Relaxed structures: CeZn2Al2

Films of CeZn2Al2 with (100) faces were cut to different thicknesses. Each has the bulk's composition, and bare surfaces. The in-plane lattice was held at the bulk's, and all atoms relaxed.

CeZn2Al2 (I4/mmm), spin-polarized, relaxed in r2SCAN:
{"group": "I4/mmm", "cell": {"a": 4.195, "c": 10.92}, "sites": [["Al", "4d", 0, 0.5, 0.25], ["Ce", "2a", 0, 0, 0], ["Zn", "4e", 0, 0, 0.3879]]}

The (100) surface of CeZn2Al2 (I4/mmm), 4.2 Å film, spin-polarized, relaxed in PBEsol:
10
Lattice="10.7343 0 0 0 4.15 0 0 0 15.075" pbc="T T F"
Zn 1.253 2.075 6.374
Zn 9.481 2.075 6.374
Al 2.834 0 6.535
Al 7.9 0 6.535
Ce 5.367 2.075 6.827
Ce 0 0 8.249
Al 2.533 2.075 8.54
Al 8.201 2.075 8.54
Zn 4.114 0 8.701
Zn 6.62 0 8.701

The (100) surface of CeZn2Al2 (I4/mmm), 4.2 Å film, spin-polarized, relaxed in r2SCAN (doubtful):
10
Lattice="10.9193 0 0 0 4.1951 0 0 0 15.075" pbc="T T F"
Zn 1.251 2.098 6.4
Zn 9.668 2.098 6.4
Al 2.815 0 6.577
Al 8.105 0 6.577
Ce 5.46 2.098 6.731
Ce 0 0 8.344
Al 2.645 2.098 8.498
Al 8.274 2.098 8.498
Zn 4.209 0 8.675
Zn 6.71 0 8.675

The (100) surface of CeZn2Al2 (I4/mmm), 6.2 Å film, spin-polarized, relaxed in PBEsol (doubtful):
15
Lattice="10.7343 0 0 0 4.15 0 0 0 17.1501" pbc="T T F"
Al 2.806 0 6.43
Al 7.928 0 6.43
Zn 1.24 2.075 6.484
Ce 5.367 2.075 6.509
Zn 9.494 2.075 6.484
Ce 0 0 8.575
Zn 4.173 0 8.575
Zn 6.561 0 8.575
Al 2.7 2.075 8.575
Al 8.034 2.075 8.575
Ce 5.367 2.075 10.641
Al 2.806 0 10.72
Al 7.928 0 10.72
Zn 1.24 2.075 10.666
Zn 9.494 2.075 10.666
